Relaxed structures: Mg3Sb2

Biaxial strain was applied to Mg3Sb2 in the (11-20) plane. Positive strain is tensile. The atoms and the rest of the lattice relaxed, so that the only stress is the imposed one.

Mg3Sb2 (P-3m1), relaxed in MS2 (VASP):
{"group": "P-3m1", "cell": {"a": 4.557, "c": 7.193}, "sites": [["Mg", "1a", 0, 0, 0], ["Mg", "2d", "1/3", "2/3", 0.6329], ["Sb", "2d", "1/3", "2/3", 0.2248]]}

Mg3Sb2 (P-3m1), relaxed in PBEsol+D3(BJ) (SIESTA):
{"group": "P-3m1", "cell": {"a": 4.51, "c": 7.088}, "sites": [["Mg", "1a", 0, 0, 0], ["Mg", "2d", "1/3", "2/3", 0.6315], ["Sb", "2d", "1/3", "2/3", 0.2212]]}

Mg3Sb2 (P-3m1), -1% biaxial strain in the (11-20) plane, relaxed in r2SCAN (VASP):
{"group": "C2/m", "cell": {"a": 7.831, "b": 4.603, "c": 7.171, "beta": 90.0}, "sites": [["Mg", "2a", 0, 0, 0], ["Mg", "4i", 0.1683, 0.5, 0.366], ["Sb", "4i", 0.1677, 0.5, 0.7724]]}

Mg3Sb2 (P-3m1), -1% biaxial strain in the (11-20) plane, relaxed in PBEsol (VASP):
{"group": "C2/m", "cell": {"a": 7.811, "b": 4.596, "c": 7.112, "beta": 90.0}, "sites": [["Mg", "2a", 0, 0, 0], ["Mg", "4i", 0.1687, 0.5, 0.3668], ["Sb", "4i", 0.1674, 0.5, 0.7771]]}

Mg3Sb2 (P-3m1), -1% biaxial strain in the (11-20) plane, relaxed in MS2 (VASP):
{"group": "C2/m", "cell": {"a": 7.815, "b": 4.597, "c": 7.121, "beta": 90.0}, "sites": [["Mg", "2a", 0, 0, 0], ["Mg", "4i", 0.1687, 0.5, 0.3664], ["Sb", "4i", 0.1674, 0.5, 0.7761]]}

Mg3Sb2 (P-3m1), -0.5% biaxial strain in the (11-20) plane, relaxed in r2SCAN (VASP):
{"group": "C2/m", "cell": {"a": 7.871, "b": 4.585, "c": 7.208, "beta": 90.0}, "sites": [["Mg", "2a", 0, 0, 0], ["Mg", "4i", 0.1675, 0.5, 0.3663], ["Sb", "4i", 0.1672, 0.5, 0.772]]}

Mg3Sb2 (P-3m1), -0.5% biaxial strain in the (11-20) plane, relaxed in PBEsol (VASP):
{"group": "C2/m", "cell": {"a": 7.851, "b": 4.574, "c": 7.148, "beta": 90.0}, "sites": [["Mg", "2a", 0, 0, 0], ["Mg", "4i", 0.1676, 0.5, 0.3672], ["Sb", "4i", 0.167, 0.5, 0.7766]]}

Mg3Sb2 (P-3m1), -0.5% biaxial strain in the (11-20) plane, relaxed in MS2 (VASP):
{"group": "C2/m", "cell": {"a": 7.854, "b": 4.577, "c": 7.157, "beta": 90.0}, "sites": [["Mg", "2a", 0, 0, 0], ["Mg", "4i", 0.1677, 0.5, 0.3668], ["Sb", "4i", 0.167, 0.5, 0.7756]]}

Mg3Sb2 (P-3m1), +0.5% biaxial strain in the (11-20) plane, relaxed in r2SCAN (VASP):
{"group": "C2/m", "cell": {"a": 7.95, "b": 4.55, "c": 7.28, "beta": 90.0}, "sites": [["Mg", "2a", 0, 0, 0], ["Mg", "4i", 0.166, 0.5, 0.3669], ["Sb", "4i", 0.1661, 0.5, 0.7712]]}

Mg3Sb2 (P-3m1), +0.5% biaxial strain in the (11-20) plane, relaxed in PBEsol (VASP):
{"group": "C2/m", "cell": {"a": 7.929, "b": 4.537, "c": 7.22, "beta": 90.0}, "sites": [["Mg", "2a", 0, 0, 0], ["Mg", "4i", 0.1658, 0.5, 0.3678], ["Sb", "4i", 0.1663, 0.5, 0.7758]]}

Mg3Sb2 (P-3m1), +0.5% biaxial strain in the (11-20) plane, relaxed in MS2 (VASP):
{"group": "C2/m", "cell": {"a": 7.933, "b": 4.539, "c": 7.229, "beta": 90.0}, "sites": [["Mg", "2a", 0, 0, 0], ["Mg", "4i", 0.1657, 0.5, 0.3674], ["Sb", "4i", 0.1663, 0.5, 0.7748]]}

Mg3Sb2 (P-3m1), +1% biaxial strain in the (11-20) plane, relaxed in r2SCAN (VASP):
{"group": "C2/m", "cell": {"a": 7.989, "b": 4.534, "c": 7.316, "beta": 90.0}, "sites": [["Mg", "2a", 0, 0, 0], ["Mg", "4i", 0.1653, 0.5, 0.3672], ["Sb", "4i", 0.1655, 0.5, 0.7707]]}

Mg3Sb2 (P-3m1), +1% biaxial strain in the (11-20) plane, relaxed in PBEsol (VASP):
{"group": "C2/m", "cell": {"a": 7.969, "b": 4.519, "c": 7.256, "beta": 90.0}, "sites": [["Mg", "2a", 0, 0, 0], ["Mg", "4i", 0.1649, 0.5, 0.3681], ["Sb", "4i", 0.1658, 0.5, 0.7753]]}

Mg3Sb2 (P-3m1), +1% biaxial strain in the (11-20) plane, relaxed in MS2 (VASP):
{"group": "C2/m", "cell": {"a": 7.973, "b": 4.521, "c": 7.265, "beta": 90.0}, "sites": [["Mg", "2a", 0, 0, 0], ["Mg", "4i", 0.1649, 0.5, 0.3677], ["Sb", "4i", 0.1658, 0.5, 0.7743]]}

Mg3Sb2 (P-3m1), +1% biaxial strain in the (11-20) plane, relaxed in PBEsol+D3(BJ) (SIESTA):
{"group": "C2/m", "cell": {"a": 7.89, "b": 4.474, "c": 7.157, "beta": 90.0}, "sites": [["Mg", "2a", 0, 0, 0], ["Mg", "4i", 0.1646, 0.5, 0.3693], ["Sb", "4i", 0.1663, 0.5, 0.778]]}

Mg3Sb2 (P-3m1), +1% biaxial strain in the (11-20) plane, other dimensions held, relaxed in r2SCAN (VASP):
{"group": "C2/m", "cell": {"a": 7.989, "b": 4.567, "c": 7.316, "beta": 90.0}, "sites": [["Mg", "2a", 0, 0, 0], ["Mg", "4i", 0.1659, 0.5, 0.3667], ["Sb", "4i", 0.1659, 0.5, 0.7704]]}

Mg3Sb2 (P-3m1), +1% biaxial strain in the (11-20) plane, other dimensions held, relaxed in PBEsol (VASP):
{"group": "C2/m", "cell": {"a": 7.969, "b": 4.555, "c": 7.256, "beta": 90.0}, "sites": [["Mg", "2a", 0, 0, 0], ["Mg", "4i", 0.1657, 0.5, 0.3676], ["Sb", "4i", 0.1661, 0.5, 0.775]]}

Mg3Sb2 (P-3m1), +1% biaxial strain in the (11-20) plane, other dimensions held, relaxed in MS2 (VASP):
{"group": "C2/m", "cell": {"a": 7.973, "b": 4.557, "c": 7.265, "beta": 90.0}, "sites": [["Mg", "2a", 0, 0, 0], ["Mg", "4i", 0.1657, 0.5, 0.3671], ["Sb", "4i", 0.1661, 0.5, 0.774]]}
